Hexagonal Pr3FeNi7Al from first principles

The starting structure is that of Dy3Ni8Al (P63/mmc), with Dy replaced by Pr, and the Ni on one of its sites replaced by Fe.

VASP relaxed the atoms and the lattice in PBE, with PBE PAW potentials (Al, Fe_pv, Ni_pv, Pr_3), a 520 eV cutoff, Gaussian smearing of 0.1 eV and 6×6×2 k-points along the computed cell's own vectors. The spins are collinear and spin–orbit coupling is left out, so no moment has an orbital part. An atom's moment is the part within a sphere round it, so the atoms' moments needn't add up to the cell's. In a test, such moments on V to Ni lay typically 0.2 to 0.4 μB from measured ordered moments. In a test, a search of spin orders like the one below ended with antiparallel spins for three in four known antiferromagnets, and with parallel ones for seven in eight ferromagnets.

Computing times, on virtual CPUs of a shared Intel Xeon server
Method | k-points | Work | Runs | Total CPU time
PBE (VASP) | 6×6×2 | 1 cell of 24 atoms, relaxed | 3 | 4.5 h
A total includes any relaxation, mostly from another method's geometry, and further runs for band edges, spin states, other properties or references, whose cells and meshes can differ.

The 4f electrons of Pr are frozen in the core, as in Pr³⁺, so no computed moment includes theirs. By Hund's rules the free ion has 3.2 μB, from spin and orbit together, and a crystal's field can lower that. The PBE formation energy is against the pure elements, each relaxed by the same method, and has no fitted corrections. In a test on known compounds, such values lay typically 0.05 eV per atom from measured enthalpies, and over 0.18 in one case of ten. It doesn't show whether the crystal is stable against other compounds.

The crystal is hexagonal (P63/mmc). Its 24-atom cell in extended XYZ format, in Å:
24
Lattice="5.1917 0 0 -2.5958 4.4961 0 0 0 16.3388" pbc="T T T"
Al 0 0 0
Al 0 0 8.169
Fe 0 0 12.254
Fe 0 0 4.085
Ni 2.596 2.983 14.239
Ni 1.31 0.756 14.239
Ni 3.881 0.756 14.239
Ni 0 1.513 2.1
Ni 1.286 3.74 2.1
Ni -1.286 3.74 2.1
Ni 0 1.513 6.07
Ni 1.286 3.74 6.07
Ni -1.286 3.74 6.07
Ni 2.596 2.983 10.269
Ni 1.31 0.756 10.269
Ni 3.881 0.756 10.269
Ni 2.596 1.499 12.254
Ni 0 2.997 4.085
Pr 2.596 1.499 7.402
Pr 0 2.997 8.936
Pr 0 2.997 15.572
Pr 2.596 1.499 0.767
Pr 2.596 1.499 4.085
Pr 0 2.997 12.254

Spin moments in μB, without the 4f electrons of Pr, in the same order of atoms:
PBE: 0.00 0.00 2.72 2.72 0.15 0.15 0.15 0.15 0.15 0.15 0.15 0.15 0.15 0.15 0.15 0.15 0.21 0.21 −0.05 −0.05 −0.05 −0.05 −0.07 −0.07

Net spin moment of the 24-atom cell, without the 4f electrons of Pr: PBE gives 6.64 μB
Formation energy: PBE gives −0.271 eV/atom
Volume: PBE gives 15.89 Å³ per atom

In PBE the state given has parallel spins, and no gap or one of under 0.1 eV. Its spins started with sizes of 3 μB on Fe and 1.5 μB on Ni. The crystal was first relaxed from a start with parallel spins, and one other pattern of signs was then tried at that geometry. The first state is the one given. The other had antiparallel spins that cancel, and lay 14 meV per atom of Fe above it. An order that wasn't tried may lie lower. The relaxation kept the symmetry of the atoms and their starting spins. Any distortions of under 0.02 Å were then averaged out.